Relaxed structures: Mn2FePdNi2

In Mn2FePdNi2, a fraction x of the Ni atoms was replaced by Co. Every composition used one cell of 12 atoms with 4 of these sites, and the atoms and the lattice relaxed.

Mn2FePdNi2 (P4mm), spin-polarized, relaxed in PBEsol:
{"group": "P4mm", "cell": {"a": 2.714, "c": 10.008}, "sites": [["Fe", "1a", 0, 0, 0.018], ["Mn", "1a", 0, 0, 0.332], ["Mn", "1a", 0, 0, 0.6497], ["Ni", "1b", 0.5, 0.5, 0.1752], ["Ni", "1b", 0.5, 0.5, 0.4882], ["Pd", "1b", 0.5, 0.5, 0.837]]}

Mn2FePdCoNi (I4mm), spin-polarized, relaxed in PBEsol:
{"group": "I4mm", "cell": {"a": 3.934, "c": 18.959}, "sites": [["Co", "2a", 0, 0, 0.0861], ["Co", "2a", 0, 0, 0.7438], ["Fe", "4b", 0, 0.5, 0.0114], ["Mn", "4b", 0, 0.5, 0.1663], ["Mn", "4b", 0, 0.5, 0.3229], ["Ni", "2a", 0, 0, 0.2428], ["Ni", "2a", 0, 0, 0.5898], ["Pd", "2a", 0, 0, 0.4188], ["Pd", "2a", 0, 0, 0.9175]]}

Mn4Fe2Pd2Co3Ni (I4mm), spin-polarized, relaxed in PBEsol:
{"group": "I4mm", "cell": {"a": 3.979, "c": 18.48}, "sites": [["Co", "2a", 0, 0, 0.0865], ["Co", "2a", 0, 0, 0.2435], ["Co", "2a", 0, 0, 0.586], ["Fe", "4b", 0, 0.5, 0.0129], ["Mn", "4b", 0, 0.5, 0.1653], ["Mn", "4b", 0, 0.5, 0.3234], ["Ni", "2a", 0, 0, 0.7425], ["Pd", "2a", 0, 0, 0.4182], ["Pd", "2a", 0, 0, 0.9202]]}

Mn2FePdCo2 (P4mm), spin-polarized, relaxed in r2SCAN:
{"group": "P4mm", "cell": {"a": 2.919, "c": 8.966}, "sites": [["Co", "1b", 0.5, 0.5, 0.1634], ["Co", "1b", 0.5, 0.5, 0.4912], ["Fe", "1a", 0, 0, 0.0223], ["Mn", "1a", 0, 0, 0.3358], ["Mn", "1a", 0, 0, 0.6472], ["Pd", "1b", 0.5, 0.5, 0.8401]]}

Mn2FePdCo2 (P4mm), spin-polarized, relaxed in PBEsol:
{"group": "P4mm", "cell": {"a": 2.844, "c": 8.965}, "sites": [["Co", "1b", 0.5, 0.5, 0.1725], ["Co", "1b", 0.5, 0.5, 0.4883], ["Fe", "1a", 0, 0, 0.0245], ["Mn", "1a", 0, 0, 0.3337], ["Mn", "1a", 0, 0, 0.6455], ["Pd", "1b", 0.5, 0.5, 0.8356]]}
